Crystal record: LuVB4 (Pbam)

The starting structure is that of LuCrB4 (Pbam), with Cr replaced by V.

Method
VASP relaxed the atoms and the lattice in PBE, with PBE PAW potentials (B, V_pv, Lu_3), a 520 eV cutoff, Gaussian smearing of 0.1 eV and 5×2×8 k-points along the computed cell's own vectors. The spins are collinear and spin–orbit coupling is left out, so no moment has an orbital part. An atom's moment is the part within a sphere round it, so the atoms' moments needn't add up to the cell's.

Computing times, on virtual CPUs of a shared Intel Xeon server
Method | k-points | Work | Runs | Total CPU time
PBE (VASP) | 5×2×8 | 1 cell of 24 atoms, relaxed | 4 | 2 h
A total includes any relaxation, mostly from another method's geometry, and further runs for band edges, spin states, other properties or references, whose cells and meshes can differ.

The PBE formation energy is against the pure elements, each relaxed by the same method, and has no fitted corrections. In a test on known compounds, such values lay typically 0.05 eV per atom from measured enthalpies, and over 0.18 in one case of ten. It doesn't show whether the crystal is stable against other compounds.

Structure
The crystal is orthorhombic (Pbam). Its 24-atom cell in fractional coordinates:
a, b, c = 5.952, 11.52, 3.386 Å; α, β, γ = 90°, 90°, 90°
B 0.7889 0.1862 0.5
B 0.2111 0.8138 0.5
B 0.2889 0.3138 0.5
B 0.7111 0.6862 0.5
B 0.8661 0.0323 0.5
B 0.1339 0.9677 0.5
B 0.3661 0.4677 0.5
B 0.6339 0.5323 0.5
B 0.8841 0.4517 0.5
B 0.1159 0.5483 0.5
B 0.3841 0.0483 0.5
B 0.6159 0.9517 0.5
B 0.978 0.3065 0.5
B 0.022 0.6935 0.5
B 0.478 0.1935 0.5
B 0.522 0.8065 0.5
V 0.6287 0.0836 0
V 0.3713 0.9164 0
V 0.1287 0.4164 0
V 0.8713 0.5836 0
Lu 0.6247 0.3486 0
Lu 0.3753 0.6514 0
Lu 0.1247 0.1514 0
Lu 0.8753 0.8486 0

Spin moments in μB, in the same order of atoms:
PBE: 0.00 0.00 0.00 0.00 0.00 0.00 0.00 0.00 0.00 0.00 0.00 0.00 0.00 0.00 0.00 0.00 0.00 0.00 0.00 0.00 0.00 0.00 0.00 0.00

Results
Net spin moment of the 24-atom cell: PBE gives 0.00 μB
Formation energy: PBE gives −0.742 eV/atom
Volume: PBE gives 9.67 Å³ per atom

In PBE the state given has no atom with a moment of 0.1 μB or more, and no gap or one of under 0.1 eV. Its spins started with sizes of 2.5 μB on V. The crystal was first relaxed from a start with parallel spins, and two other patterns of signs were then tried at that geometry. Both ended with much the same moments as the first. An order that wasn't tried may lie lower. The relaxation kept the symmetry of the atoms and their starting spins. Any distortions of under 0.02 Å were then averaged out.